MgVGe (P4/nmm)

The starting structure is a calculated one from the Alexandria database (agm002287436).

How was it computed?
Our DFT code relaxed the cell in r2SCAN, with our DFT code's soft PAW datasets, plane waves to 500 eV, Gaussian smearing of 0.1 eV. A copy was also relaxed with the hybrid HSE06 (our DFT code), PBEsol (our DFT code) and the machine-learned potential PET-MAD-S 1.6.

Computing times, on virtual CPUs of a shared AMD EPYC server
Method | k-points | One run
r2SCAN (our DFT code) | 10×10×6 | 39 s on 1 CPU
r2SCAN (VASP) | 10×10×6 | not given
PBEsol (our DFT code) | 10×10×6 | 28 s on 1 CPU
r2SCAN+SOC (our DFT code) | 10×10×6 | 41 s on 2 CPUs
HSE06 (our DFT code) | 8×8×5 | 35 s on 4 CPUs
HSEsol (our DFT code) | 8×8×5 | 34 s on 4 CPUs
PET-MAD-S 1.6 | n/a | under 1 s on 1 CPU
PBEsol+DMFT (w2dynamics) | 12×12×8 | not given
One run is the wall time to compute the 6-atom cell from scratch, at fixed geometry with those k-points, plus any analysis of its bands, orbitals and charges, which differs between methods. DMFT's k-points and times are for primitive cells, which can have fewer atoms, and one run covers its bands and all the iterations of its loop.

HSE06 tends to make a metal's bands too wide and its moments too large, so a GGA is often nearer to measurement. The density of states is a broadened average over interpolated bands, and can be 20% or more from the value at the Fermi level itself.

Where are the atoms?
The crystal is tetragonal (P4/nmm). Its primitive cell in extended XYZ format, in Å:
6
Lattice="3.827 0 0 0 3.827 0 0 0 6.8049" pbc="T T T"
Mg 1.913 0 2.319
Mg 0 1.913 4.486
V 0 0 0
V 1.913 1.913 0
Ge 1.913 0 5.087
Ge 0 1.913 1.717

What does the calculation predict?
Property | r2SCAN | HSE06 | PBEsol | PET-MAD-S 1.6
Formation energy (eV/atom) | −0.300 | −0.311 | −0.279 | −0.312
Volume per atom (Å³) | 16.61 | 16.51 | 16.38 | 16.83
Bulk modulus (GPa) | n/a | 100 | 97 | 92
Density of states at E_F (states/eV per atom) | 0.53 | 0.44 | 0.53 | n/a
Shear modulus (GPa) | n/a | 59 | 52 | 47
Debye temperature from elasticity (K) | n/a | 449 | 420 | 402
Highest phonon at Γ (cm⁻¹) | 297 | 303 | 297 | 309

It has no band gap in r2SCAN, and the states at the Fermi level are mainly V d. It has none in HSE06 or HSEsol either. Local-orbital PBEsol in the program CP2K has no result, as its relaxation didn't settle in 14 steps. Dynamical mean-field theory (PBEsol+DMFT in w2dynamics; U = 4.9 eV and J = 0.64 eV on V d) describes the paramagnet at 600 K. Such results depend on U and J. The paramagnet is a Fermi liquid. It has a mass enhancement of 1.4 and no large unscreened d moment.

What is known of its stability?
At 0 K, r2SCAN finds no imaginary vibration at the zone centre.